Mg2ZnSnO4 (Pmm2)

Mg2ZnSnO4 was modelled from Mg2CdSnO4 (Pmm2; itself made from SnO by substitution) by replacing Cd by Zn.

Method
VASP relaxed the cell in rev-vdW-DF2, with PBE PAW potentials (O, Mg, Zn, Sn_d), a 520 eV cutoff, Gaussian smearing of 0.1 eV.

Computing times, on virtual CPUs of a shared server
Method | k-points | One run
rev-vdW-DF2 (VASP) | 7×7×9 | 2.3 min on 2 CPUs
One run is the wall time to compute the 8-atom cell from scratch, at fixed geometry with those k-points, plus any analysis of its bands, orbitals and charges, which differs between methods.

A machine-learned potential finds that this structure, once disturbed, distorts and gains at least 44 meV per atom.

Structure
The crystal is orthorhombic (Pmm2). Its primitive cell in JSON:
{"lattice_angstrom": [[5.5671, 0.0, 0.0], [0.0, 5.6113, 0.0], [0.0, 0.0, 4.3888]], "species": ["O", "O", "O", "O", "Mg", "Mg", "Zn", "Sn"], "fractional": [[0.7516, 0.2513, 0.0169], [0.7516, 0.7487, 0.0169], [0.2484, 0.7487, 0.0169], [0.2484, 0.2513, 0.0169], [0.0, 0.5, 0.1039], [0.0, 0.0, 0.9579], [0.5, 0.0, 0.0923], [0.5, 0.5, 0.7781]]}

Mg has 4 O at 1.99 to 2.00 Å; Zn has 4 O at 2.01 Å; Sn has 4 O at 2.24 Å.

Properties
Band gap (eV): rev-vdW-DF2 gives 0.99
Formation energy (eV/atom): rev-vdW-DF2 gives −1.854
Volume per atom (Å³): rev-vdW-DF2 gives 17.14
Harmonic-mean electron mass (m_e): rev-vdW-DF2 gives 0.434
Harmonic-mean hole mass (m_e): rev-vdW-DF2 gives 1.84

In rev-vdW-DF2 the gap is indirect; the valence edge is mainly O p and Sn s; the conduction edge is mainly Sn p, O p and O s.